Relaxed structures: CsKH2

In CsKH2, every Cs atom was replaced by Na or Ag. Each began in the structure of CsKH2, and the atoms and the lattice relaxed within its symmetry.

CsKH2 (R3m), relaxed in vdW-DF3-opt2 (Quantum ESPRESSO):
{"group": "R3m", "cell": {"a": 4.079, "c": 21.536}, "sites": [["Cs", "3a", 0, 0, 0.0001], ["H", "3a", 0, 0, 0.5763], ["H", "3a", 0, 0, 0.7602], ["K", "3a", 0, 0, 0.1694]]}

CsKH2 (R3m), relaxed in LDA (our DFT code):
{"group": "R3m", "cell": {"a": 3.965, "c": 20.936}, "sites": [["Cs", "3a", 0, 0, 0.9997], ["H", "3a", 0, 0, 0.2401], ["H", "3a", 0, 0, 0.4235], ["K", "3a", 0, 0, 0.8307]]}

CsKH2 (R3m), relaxed in r2SCAN+D4 (our DFT code):
{"group": "R3m", "cell": {"a": 4.102, "c": 21.608}, "sites": [["Cs", "3a", 0, 0, 0.9998], ["H", "3a", 0, 0, 0.2398], ["H", "3a", 0, 0, 0.4237], ["K", "3a", 0, 0, 0.8307]]}

NaKH2 (R3m), unstable to distortion according to a learned potential, relaxed in LDA (our DFT code):
{"group": "R3m", "cell": {"a": 3.489, "c": 18.952}, "sites": [["H", "3a", 0, 0, 0.2553], ["H", "3a", 0, 0, 0.4082], ["K", "3a", 0, 0, 0.8308], ["Na", "3a", 0, 0, 0.9998]]}

AgKH2 (R3m), unstable to distortion according to a learned potential, relaxed in PBEsol (VASP):
{"group": "R3m", "cell": {"a": 3.179, "c": 18.75}, "sites": [["Ag", "3a", 0, 0, 0.006], ["H", "3a", 0, 0, 0.2602], ["H", "3a", 0, 0, 0.3961], ["K", "3a", 0, 0, 0.8317]]}

AgKH2 (R3m), unstable to distortion according to a learned potential, relaxed in vdW-DF3-opt2 (Quantum ESPRESSO):
{"group": "R3m", "cell": {"a": 3.235, "c": 18.838}, "sites": [["Ag", "3a", 0, 0, 0.0075], ["H", "3a", 0, 0, 0.2572], ["H", "3a", 0, 0, 0.3971], ["K", "3a", 0, 0, 0.8322]]}

AgKH2 (R3m), unstable to distortion according to a learned potential, relaxed in LDA (our DFT code):
{"group": "R3m", "cell": {"a": 3.097, "c": 18.518}, "sites": [["Ag", "3a", 0, 0, 0.9954], ["H", "3a", 0, 0, 0.603], ["H", "3a", 0, 0, 0.7387], ["K", "3a", 0, 0, 0.1688]]}

AgKH2 (R3m), unstable to distortion according to a learned potential, relaxed in r2SCAN+D4 (our DFT code):
{"group": "R3m", "cell": {"a": 3.214, "c": 18.816}, "sites": [["Ag", "3a", 0, 0, 0.9936], ["H", "3a", 0, 0, 0.6026], ["H", "3a", 0, 0, 0.7417], ["K", "3a", 0, 0, 0.168]]}
